Relaxed structures: InN

The crystal structure of InN was changed from wurtzite to WC type, NiAs type, rocksalt or zinc blende. The composition was held, and the atoms and the lattice relaxed within each structure's symmetry.

InN (P63mc), relaxed in LDA (SIESTA):
{"group": "P6_3mc", "cell": {"a": 3.531, "c": 5.704}, "sites": [["In", "2b", "1/3", "2/3", 0.0005], ["N", "2b", "1/3", "2/3", 0.3795]]}

InN (P-6m2), unstable to distortion according to a learned potential, relaxed in PBE (VASP):
{"group": "P-6m2", "cell": {"a": 3.262, "c": 2.947}, "sites": [["In", "1a", 0, 0, 0], ["N", "1d", "1/3", "2/3", 0.5]]}

InN (P-6m2), unstable to distortion according to a learned potential, relaxed in LDA (SIESTA):
{"group": "P-6m2", "cell": {"a": 3.212, "c": 2.913}, "sites": [["In", "1a", 0, 0, 0], ["N", "1d", "1/3", "2/3", 0.5]]}

InN (P63/mmc), relaxed in PBE (VASP):
{"group": "P6_3/mmc", "cell": {"a": 3.299, "c": 5.707}, "sites": [["In", "2a", 0, 0, 0], ["N", "2c", "1/3", "2/3", 0.25]]}

InN (P63/mmc), relaxed in LDA (SIESTA):
{"group": "P6_3/mmc", "cell": {"a": 3.25, "c": 5.635}, "sites": [["In", "2a", 0, 0, 0], ["N", "2c", "1/3", "2/3", 0.25]]}

InN (Fm-3m), relaxed in LDA (SIESTA):
{"group": "Fm-3m", "cell": {"a": 4.642}, "sites": [["In", "4a", 0, 0, 0], ["N", "4b", 0, 0, 0.5]]}

InN (F-43m), relaxed in PBE (VASP):
{"group": "F-43m", "cell": {"a": 5.052}, "sites": [["In", "4a", 0, 0, 0], ["N", "4c", 0.25, 0.25, 0.25]]}
